RbAg2YCl6 (R-3)

RbAg2YCl6 was modelled from KCu2BiCl6 (R-3) by replacing Cu by Ag, then replacing Bi by Y, then replacing K by Rb.

Our DFT code relaxed the cell in r2SCAN, with our DFT code's soft PAW datasets, plane waves to 500 eV, Gaussian smearing of 0.02 eV. That geometry also served for G0W0@HSE06 (VASP). A copy was also relaxed with PBEsol (our DFT code) and the hybrid r2SCANh+SOC (our DFT code).

Computing times, on virtual CPUs of a shared AMD EPYC server
Method | k-points | One run
r2SCAN (our DFT code) | 5×5×5 | 65 s on 1 CPU
PBEsol (our DFT code) | 5×5×5 | 39 s on 1 CPU
r2SCAN+SOC (our DFT code) | 5×5×5 | 1.8 min on 2 CPUs
TM (VASP) | 5×5×5 | not given
r2SCANh+SOC (our DFT code) | 3×3×3 | 3.4 min on 8 CPUs
HSE06 (our DFT code) | 3×3×3 | 46 s on 2 CPUs
G0W0@HSE06 (VASP) | 2×2×2 | not given
evGW@r2SCAN (VASP) | 2×2×2 | not given
G0W0+BSE (VASP) | 4×4×4 | not given
One run is the wall time to compute the 10-atom cell from scratch, at fixed geometry with those k-points, plus any analysis of its bands, orbitals and charges, which differs between methods. Semilocal runs correct the energies, forces and stresses of r2SCANh+SOC (our DFT code) and HSE06 (our DFT code) for a coarse k-mesh, and a single run's time leaves them out. The time of a method with +BSE in its name includes its semilocal bands and screening, but not the run whose gap it borrows.

The G0W0@HSE06 gap is rough, as its basis and k-mesh aren't fully converged. r2SCANh is a global hybrid on r2SCAN.

data_RbAg2YCl6
_symmetry_space_group_name_H-M 'R-3'
_symmetry_Int_Tables_number 148
_cell_length_a 6.826
_cell_length_b 6.826
_cell_length_c 23.523
_cell_angle_alpha 90
_cell_angle_beta 90
_cell_angle_gamma 120
loop_
_atom_site_label
_atom_site_fract_x
_atom_site_fract_y
_atom_site_fract_z
Cl1 0.0107 0.3517 0.2312
Rb1 0 0 0
Ag1 0 0 0.1734
Y1 0 0 0.5

Y has 6 Cl at 2.65 Å.

Band gap (eV): r2SCAN gives 3.75, G0W0@HSE06 gives 5.92, PBEsol gives 3.09, r2SCANh+SOC gives 4.56
Formation energy (eV/atom): r2SCAN gives −1.781, PBEsol gives −1.537
Volume per atom (Å³): r2SCAN gives 31.64, PBEsol gives 30.32, r2SCANh+SOC gives 31.68
Mean static permittivity: r2SCAN gives 6.4, PBEsol gives 7.4
Bulk modulus (GPa): PBEsol gives 15
Harmonic-mean electron mass (m_e): r2SCAN gives 0.516, PBEsol gives 0.479

In r2SCAN the gap is indirect; the valence edge is mainly Ag d and Cl p. evGW@r2SCAN tends to overestimate gaps. The self-consistent evGW@r2SCAN in the program VASP gives a band gap of 6.46 eV. Excitons were added by the Bethe-Salpeter equation (G0W0+BSE, in VASP), on PBEsol bands moved rigidly to the gap of G0W0@HSE06. In tests, such excitons' binding energies lay up to 35% above those of published calculations. The ions are held still. In a polar crystal their screening weakens the real binding, at times severalfold if it is well under 1 eV. The equation's k-mesh and limited bands can put its refractive index 5% off, or 10% near the absorption edge. Too narrow a borrowed gap puts the excitons too low by as much, and an index too high. In G0W0+BSE, the lowest direct exciton's binding energy is 1.29 eV, the lowest bright exciton's energy is 4.83 eV and the mean refractive index at 589 nm is 1.72. The binding energy counts from the smallest direct gap, and that exciton is dark or weak.

At 0 K, r2SCAN finds no imaginary vibration at the zone centre.